Orthorhombic CrFeTe2 from first principles

The starting structure is that of CrTe (P6_3/mmc), with 1/2 of the Cr replaced by Fe in one ordered arrangement.

GPAW relaxed the cell in PBE, with GPAW's PBE PAW data sets, plane waves to 550 eV, Gaussian smearing of 0.1 eV. That geometry also served for LDA (VASP). A copy was also relaxed with the machine-learned potential PET-OMat-S.

Computing times, on virtual CPUs of a shared server
Method | k-points | One run
PBE (GPAW) | 9×9×9 | 5.9 min on 8 CPUs
LDA (VASP) | 9×9×9 | not given
PET-OMat-S | n/a | under 1 s on 1 CPU
One run is the wall time to compute the 8-atom cell from scratch, at fixed geometry with those k-points, plus any analysis of its bands, orbitals and charges, which differs between methods.

The density of states is a broadened average over interpolated bands, and can be 20% or more from the value at the Fermi level itself. Bulk CrFeTe2 was computed with parallel spins. At its relaxed geometry under PBE, one antiparallel start ends about 115 meV per magnetic atom higher, and no other order was tried.

Orthorhombic, Imm2 (No. 44), with a = 4.178 Å, b = 11.367 Å, c = 7.112 Å
Cr 4d (0, 0.3663, 0.992)
Fe 4d (0, 0.1085, 0.005)
Te 2a (0, 0, 0.659), 4d (0, 0.2591, 0.339), 2b (1/2, 0, 0.169)

At 0 K, PET-OMat-S finds no imaginary vibration in a supercell of 32 atoms. In PBE it is unstable against its elements.

Property | PBE | PET-OMat-S | LDA
Formation energy (eV/atom) | 0.039 | 0.024 | n/a
Spin moment per atom (μB) | 1.52 | n/a | 1.45
Volume per atom (Å³) | 21.11 | 20.97 | n/a
Bulk modulus (GPa) | n/a | 41 | n/a
Density of states at E_F (states/eV per atom) | 0.82 | n/a | 0.98

It has no band gap in PBE, and the states at the Fermi level are mainly Fe d and Cr d.